Relaxed structures: MoSe2

One point defect at a time was put into MoSe2: Se vacancy; Se interstitial; Li interstitial. The perfect cell has 24 atoms. Its lattice was held, and the atoms relaxed.

A neutral Se interstitial in MoSe2 (P63/mmc), 24-atom cell, spin-polarized, relaxed in PBE+D3(BJ) (GPAW):
{"group": "P-3m1", "cell": {"a": 6.551, "c": 12.708}, "sites": [["Mo", "2d", "1/3", "2/3", 0.774], ["Mo", "6i", 0.1676, 0.3351, 0.2327], ["Se", "1b", 0, 0, 0.5], ["Se", "2d", "1/3", "2/3", 0.1024], ["Se", "2d", "1/3", "2/3", 0.3668], ["Se", "6i", 0.1649, 0.3298, 0.8986], ["Se", "6i", 0.1707, 0.3413, 0.6401]]}
